Relaxed structures: InGaAsSb

In InGaAsSb, one As atom in 8 was replaced by Si, Ge or Se. All runs used one cell of 32 atoms, in which the atoms and the lattice relaxed.

InGaAsSb (P4mm), relaxed in BEEF-vdW (VASP):
{"group": "P4mm", "cell": {"a": 3.949, "c": 7.174}, "sites": [["As", "1b", 0.5, 0.5, 0.4129], ["Ga", "1a", 0, 0, 0.3492], ["In", "1a", 0, 0, 0.9569], ["Sb", "1b", 0.5, 0.5, 0.7811]]}

InGaAsSb (P4mm), relaxed in HSE06 (our DFT code):
{"group": "P4mm", "cell": {"a": 3.853, "c": 7.009}, "sites": [["As", "1b", 0.5, 0.5, 0.4152], ["Ga", "1a", 0, 0, 0.345], ["In", "1a", 0, 0, 0.9551], ["Sb", "1b", 0.5, 0.5, 0.7847]]}

Si substituting for As in InGaAsSb (P4mm), 1 in 8, relaxed in r2SCAN (our DFT code):
{"group": "I4mm", "cell": {"a": 10.862, "c": 14.058}, "sites": [["As", "2a", 0, 0, 0.7062], ["As", "4b", 0, 0.5, 0.2058], ["As", "8c", 0.2462, 0.2462, 0.7075], ["Ga", "8d", 0, 0.2397, 0.1736], ["Ga", "8d", 0, 0.2514, 0.6709], ["In", "8d", 0, 0.249, 0.4781], ["In", "8d", 0, 0.2509, 0.9805], ["Sb", "2a", 0, 0, 0.3917], ["Sb", "2a", 0, 0, 0.8903], ["Sb", "4b", 0, 0.5, 0.3904], ["Sb", "8c", 0.2485, 0.2485, 0.8919], ["Si", "2a", 0, 0, 0.2097]]}

Si substituting for As in InGaAsSb (P4mm), 1 in 8, relaxed in PBEsol (our DFT code):
{"group": "I4mm", "cell": {"a": 10.709, "c": 14.007}, "sites": [["As", "2a", 0, 0, 0.7011], ["As", "4b", 0, 0.5, 0.2004], ["As", "8c", 0.2452, 0.2452, 0.7024], ["Ga", "8d", 0, 0.2425, 0.1834], ["Ga", "8d", 0, 0.2505, 0.6717], ["In", "8d", 0, 0.2482, 0.4786], ["In", "8d", 0, 0.2517, 0.9886], ["Sb", "2a", 0, 0, 0.3854], ["Sb", "2a", 0, 0, 0.8867], ["Sb", "4b", 0, 0.5, 0.3865], ["Sb", "8c", 0.2451, 0.2451, 0.888], ["Si", "2a", 0, 0, 0.2025]]}

Si substituting for As in InGaAsSb (P4mm), 1 in 8, relaxed in BEEF-vdW (VASP):
{"group": "I4mm", "cell": {"a": 11.089, "c": 14.46}, "sites": [["As", "2a", 0, 0, 0.7051], ["As", "4b", 0, 0.5, 0.204], ["As", "8c", 0.2459, 0.2459, 0.7059], ["Ga", "8d", 0, 0.2392, 0.1789], ["Ga", "8d", 0, 0.251, 0.6738], ["In", "8d", 0, 0.2485, 0.479], ["In", "8d", 0, 0.2514, 0.9834], ["Sb", "2a", 0, 0, 0.3863], ["Sb", "2a", 0, 0, 0.8866], ["Sb", "4b", 0, 0.5, 0.3861], ["Sb", "8c", 0.2475, 0.2475, 0.8878], ["Si", "2a", 0, 0, 0.2068]]}

Si substituting for As in InGaAsSb (P4mm), 1 in 8, relaxed in HSE06 (our DFT code):
{"group": "I4mm", "cell": {"a": 10.829, "c": 14.121}, "sites": [["As", "2a", 0, 0, 0.7063], ["As", "4b", 0, 0.5, 0.2061], ["As", "8c", 0.2452, 0.2452, 0.7078], ["Ga", "8d", 0, 0.2402, 0.1749], ["Ga", "8d", 0, 0.2513, 0.6707], ["In", "8d", 0, 0.2489, 0.4778], ["In", "8d", 0, 0.2512, 0.9812], ["Sb", "2a", 0, 0, 0.3911], ["Sb", "2a", 0, 0, 0.8888], ["Sb", "4b", 0, 0.5, 0.3893], ["Sb", "8c", 0.2477, 0.2477, 0.8907], ["Si", "2a", 0, 0, 0.2105]]}

Ge substituting for As in InGaAsSb (P4mm), 1 in 8, relaxed in r2SCAN (our DFT code):
{"group": "I4mm", "cell": {"a": 10.89, "c": 14.045}, "sites": [["As", "2a", 0, 0, 0.7073], ["As", "4b", 0, 0.5, 0.2059], ["As", "8c", 0.2474, 0.2474, 0.7076], ["Ga", "8d", 0, 0.2464, 0.1726], ["Ga", "8d", 0, 0.251, 0.672], ["Ge", "2a", 0, 0, 0.2062], ["In", "8d", 0, 0.2488, 0.4786], ["In", "8d", 0, 0.2511, 0.9791], ["Sb", "2a", 0, 0, 0.393], ["Sb", "2a", 0, 0, 0.8918], ["Sb", "4b", 0, 0.5, 0.3909], ["Sb", "8c", 0.2494, 0.2494, 0.8922]]}

Ge substituting for As in InGaAsSb (P4mm), 1 in 8, relaxed in PBEsol (our DFT code):
{"group": "I4mm", "cell": {"a": 10.745, "c": 13.984}, "sites": [["As", "2a", 0, 0, 0.7032], ["As", "4b", 0, 0.5, 0.2013], ["As", "8c", 0.247, 0.247, 0.7029], ["Ga", "8d", 0, 0.2484, 0.1798], ["Ga", "8d", 0, 0.2504, 0.674], ["Ge", "2a", 0, 0, 0.1976], ["In", "8d", 0, 0.2474, 0.4803], ["In", "8d", 0, 0.2514, 0.9853], ["Sb", "2a", 0, 0, 0.3861], ["Sb", "2a", 0, 0, 0.8892], ["Sb", "4b", 0, 0.5, 0.388], ["Sb", "8c", 0.2476, 0.2476, 0.8889]]}

Ge substituting for As in InGaAsSb (P4mm), 1 in 8, relaxed in BEEF-vdW (VASP):
{"group": "I4mm", "cell": {"a": 11.131, "c": 14.445}, "sites": [["As", "2a", 0, 0, 0.7072], ["As", "4b", 0, 0.5, 0.2042], ["As", "8c", 0.2472, 0.2472, 0.7066], ["Ga", "8d", 0, 0.2482, 0.1767], ["Ga", "8d", 0, 0.2505, 0.6749], ["Ge", "2a", 0, 0, 0.2024], ["In", "8d", 0, 0.2477, 0.4797], ["In", "8d", 0, 0.2517, 0.9813], ["Sb", "2a", 0, 0, 0.3878], ["Sb", "2a", 0, 0, 0.8889], ["Sb", "4b", 0, 0.5, 0.3871], ["Sb", "8c", 0.2487, 0.2487, 0.8887]]}

Ge substituting for As in InGaAsSb (P4mm), 1 in 8, relaxed in HSE06 (our DFT code):
{"group": "I4mm", "cell": {"a": 10.856, "c": 14.116}, "sites": [["As", "2a", 0, 0, 0.7082], ["As", "4b", 0, 0.5, 0.2062], ["As", "8c", 0.2467, 0.2467, 0.7081], ["Ga", "8d", 0, 0.2468, 0.1737], ["Ga", "8d", 0, 0.2509, 0.6716], ["Ge", "2a", 0, 0, 0.2058], ["In", "8d", 0, 0.2485, 0.4784], ["In", "8d", 0, 0.2515, 0.98], ["Sb", "2a", 0, 0, 0.3914], ["Sb", "2a", 0, 0, 0.8911], ["Sb", "4b", 0, 0.5, 0.3897], ["Sb", "8c", 0.2487, 0.2487, 0.8911]]}

Se substituting for As in InGaAsSb (P4mm), 1 in 8, relaxed in r2SCAN (our DFT code):
{"group": "I4mm", "cell": {"a": 10.992, "c": 13.887}, "sites": [["As", "2a", 0, 0, 0.7089], ["As", "4b", 0, 0.5, 0.2091], ["As", "8c", 0.2435, 0.2435, 0.206], ["Ga", "8d", 0, 0.2486, 0.6743], ["Ga", "8d", 0, 0.2603, 0.1688], ["In", "8d", 0, 0.2496, 0.9738], ["In", "8d", 0, 0.2501, 0.4777], ["Sb", "2a", 0, 0, 0.3965], ["Sb", "2a", 0, 0, 0.8971], ["Sb", "4b", 0, 0.5, 0.3968], ["Sb", "8c", 0.2489, 0.2489, 0.3937], ["Se", "2a", 0, 0, 0.2089]]}

Se substituting for As in InGaAsSb (P4mm), 1 in 8, relaxed in PBEsol (our DFT code):
{"group": "I4mm", "cell": {"a": 10.828, "c": 13.825}, "sites": [["As", "2a", 0, 0, 0.7024], ["As", "4b", 0, 0.5, 0.2048], ["As", "8c", 0.2462, 0.2462, 0.2016], ["Ga", "8d", 0, 0.2495, 0.6792], ["Ga", "8d", 0, 0.2576, 0.1722], ["In", "8d", 0, 0.2489, 0.9769], ["In", "8d", 0, 0.2506, 0.4823], ["Sb", "2a", 0, 0, 0.3943], ["Sb", "2a", 0, 0, 0.8915], ["Sb", "4b", 0, 0.5, 0.3935], ["Sb", "8c", 0.2485, 0.2485, 0.3905], ["Se", "2a", 0, 0, 0.2041]]}

Se substituting for As in InGaAsSb (P4mm), 1 in 8, relaxed in BEEF-vdW (VASP):
{"group": "I4mm", "cell": {"a": 11.239, "c": 14.283}, "sites": [["As", "2a", 0, 0, 0.7086], ["As", "4b", 0, 0.5, 0.2101], ["As", "8c", 0.2433, 0.2433, 0.2064], ["Ga", "8d", 0, 0.2491, 0.6758], ["Ga", "8d", 0, 0.2607, 0.1695], ["In", "8d", 0, 0.2492, 0.9738], ["In", "8d", 0, 0.25, 0.4782], ["Sb", "2a", 0, 0, 0.3937], ["Sb", "2a", 0, 0, 0.8946], ["Sb", "4b", 0, 0.5, 0.3955], ["Sb", "8c", 0.2485, 0.2485, 0.3919], ["Se", "2a", 0, 0, 0.2092]]}

Se substituting for As in InGaAsSb (P4mm), 1 in 8, relaxed in HSE06 (our DFT code):
{"group": "I4mm", "cell": {"a": 10.967, "c": 13.935}, "sites": [["As", "2a", 0, 0, 0.7105], ["As", "4b", 0, 0.5, 0.2096], ["As", "8c", 0.2406, 0.2406, 0.2065], ["Ga", "8d", 0, 0.2485, 0.6762], ["Ga", "8d", 0, 0.26, 0.1678], ["In", "8d", 0, 0.2495, 0.4787], ["In", "8d", 0, 0.2503, 0.9729], ["Sb", "2a", 0, 0, 0.3937], ["Sb", "2a", 0, 0, 0.8972], ["Sb", "4b", 0, 0.5, 0.396], ["Sb", "8c", 0.2487, 0.2487, 0.3929], ["Se", "2a", 0, 0, 0.208]]}
